Relaxed structures: In2O3

Biaxial strain was applied to In2O3 in the (11-20) plane. Positive strain is tensile. The atoms and the rest of the lattice relaxed, so that the only stress is the imposed one.

In2O3 (R-3c), relaxed in r2SCAN+D3(BJ)+SOC (our DFT code):
{"group": "R-3c", "cell": {"a": 5.496, "c": 14.503}, "sites": [["In", "12c", 0, 0, 0.1428], ["O", "18e", 0, 0.2965, 0.75]]}

In2O3 (R-3c), -1.5% biaxial strain in the (11-20) plane, relaxed in r2SCAN (our DFT code):
{"group": "C2/c", "cell": {"a": 9.397, "b": 5.584, "c": 5.716, "beta": 123.23}, "sites": [["In", "8f", 0.1068, 0.2488, 0.0738], ["O", "4e", 0, 0.4558, 0.25], ["O", "8f", 0.1482, 0.101, 0.7489]]}

In2O3 (R-3c), -1.5% biaxial strain in the (11-20) plane, relaxed in PBEsol (our DFT code):
{"group": "C2/c", "cell": {"a": 9.405, "b": 5.59, "c": 5.71, "beta": 123.3}, "sites": [["In", "8f", 0.1073, 0.2488, 0.0751], ["O", "4e", 0, 0.4566, 0.25], ["O", "8f", 0.1478, 0.1013, 0.749]]}

In2O3 (R-3c), -1.5% biaxial strain in the (11-20) plane, relaxed in LDA (CP2K):
{"group": "C2/c", "cell": {"a": 9.376, "b": 5.573, "c": 5.671, "beta": 123.44}, "sites": [["In", "8f", 0.108, 0.2488, 0.0775], ["O", "4e", 0, 0.4579, 0.25], ["O", "8f", 0.1473, 0.1017, 0.7491]]}

In2O3 (R-3c), -0.75% biaxial strain in the (11-20) plane, relaxed in r2SCAN (our DFT code):
{"group": "C2/c", "cell": {"a": 9.468, "b": 5.546, "c": 5.759, "beta": 123.23}, "sites": [["In", "8f", 0.1069, 0.2494, 0.0725], ["O", "4e", 0, 0.4546, 0.25], ["O", "8f", 0.1482, 0.1014, 0.7495]]}

In2O3 (R-3c), -0.75% biaxial strain in the (11-20) plane, relaxed in PBEsol (our DFT code):
{"group": "C2/c", "cell": {"a": 9.476, "b": 5.551, "c": 5.754, "beta": 123.3}, "sites": [["In", "8f", 0.1073, 0.2494, 0.0737], ["O", "4e", 0, 0.4553, 0.25], ["O", "8f", 0.1479, 0.1017, 0.7495]]}

In2O3 (R-3c), -0.75% biaxial strain in the (11-20) plane, relaxed in LDA (CP2K):
{"group": "C2/c", "cell": {"a": 9.447, "b": 5.534, "c": 5.714, "beta": 123.44}, "sites": [["In", "8f", 0.1081, 0.2494, 0.076], ["O", "4e", 0, 0.4566, 0.25], ["O", "8f", 0.1473, 0.1022, 0.7495]]}

In2O3 (R-3c), +0.75% biaxial strain in the (11-20) plane, relaxed in r2SCAN (our DFT code):
{"group": "C2/c", "cell": {"a": 9.611, "b": 5.469, "c": 5.846, "beta": 123.23}, "sites": [["In", "8f", 0.1072, 0.2506, 0.0699], ["O", "4e", 0, 0.4522, 0.25], ["O", "8f", 0.1484, 0.102, 0.7505]]}

In2O3 (R-3c), +0.75% biaxial strain in the (11-20) plane, relaxed in PBEsol (our DFT code):
{"group": "C2/c", "cell": {"a": 9.62, "b": 5.474, "c": 5.841, "beta": 123.3}, "sites": [["In", "8f", 0.1076, 0.2506, 0.071], ["O", "4e", 0, 0.4529, 0.25], ["O", "8f", 0.148, 0.1024, 0.7505]]}

In2O3 (R-3c), +0.75% biaxial strain in the (11-20) plane, relaxed in LDA (CP2K):
{"group": "C2/c", "cell": {"a": 9.59, "b": 5.456, "c": 5.8, "beta": 123.44}, "sites": [["In", "8f", 0.1083, 0.2506, 0.0732], ["O", "4e", 0, 0.454, 0.25], ["O", "8f", 0.1475, 0.1031, 0.7505]]}

In2O3 (R-3c), +1.5% biaxial strain in the (11-20) plane, relaxed in r2SCAN (our DFT code):
{"group": "C2/c", "cell": {"a": 9.683, "b": 5.431, "c": 5.89, "beta": 123.23}, "sites": [["In", "8f", 0.1074, 0.2512, 0.0686], ["O", "4e", 0, 0.451, 0.25], ["O", "8f", 0.1485, 0.1023, 0.751]]}

In2O3 (R-3c), +1.5% biaxial strain in the (11-20) plane, relaxed in PBEsol (our DFT code):
{"group": "C2/c", "cell": {"a": 9.691, "b": 5.435, "c": 5.884, "beta": 123.3}, "sites": [["In", "8f", 0.1078, 0.2512, 0.0697], ["O", "4e", 0, 0.4518, 0.25], ["O", "8f", 0.1481, 0.1028, 0.7509]]}

In2O3 (R-3c), +1.5% biaxial strain in the (11-20) plane, relaxed in r2SCAN+D3(BJ)+SOC (our DFT code):
{"group": "C2/c", "cell": {"a": 9.663, "b": 5.419, "c": 5.87, "beta": 123.28}, "sites": [["In", "8f", 0.1076, 0.2512, 0.0691], ["O", "4e", 0, 0.451, 0.25], ["O", "8f", 0.1484, 0.1024, 0.751]]}

In2O3 (R-3c), +1.5% biaxial strain in the (11-20) plane, relaxed in LDA (CP2K):
{"group": "C2/c", "cell": {"a": 9.661, "b": 5.417, "c": 5.843, "beta": 123.44}, "sites": [["In", "8f", 0.1085, 0.2512, 0.0719], ["O", "4e", 0, 0.4528, 0.25], ["O", "8f", 0.1476, 0.1035, 0.7509]]}

In2O3 (R-3c), +1.5% biaxial strain in the (11-20) plane, other dimensions held, relaxed in r2SCAN (our DFT code):
{"group": "C2/c", "cell": {"a": 9.683, "b": 5.508, "c": 5.89, "beta": 123.23}, "sites": [["In", "8f", 0.107, 0.2506, 0.0691], ["O", "4e", 0, 0.4522, 0.25], ["O", "8f", 0.1485, 0.1018, 0.7505]]}

In2O3 (R-3c), +1.5% biaxial strain in the (11-20) plane, other dimensions held, relaxed in PBEsol (our DFT code):
{"group": "C2/c", "cell": {"a": 9.691, "b": 5.512, "c": 5.884, "beta": 123.3}, "sites": [["In", "8f", 0.1073, 0.2506, 0.0701], ["O", "4e", 0, 0.4529, 0.25], ["O", "8f", 0.1482, 0.1022, 0.7505]]}

In2O3 (R-3c), +1.5% biaxial strain in the (11-20) plane, other dimensions held, relaxed in LDA (CP2K):
{"group": "C2/c", "cell": {"a": 9.661, "b": 5.495, "c": 5.843, "beta": 123.44}, "sites": [["In", "8f", 0.108, 0.2506, 0.0722], ["O", "4e", 0, 0.4539, 0.25], ["O", "8f", 0.1476, 0.1028, 0.7505]]}
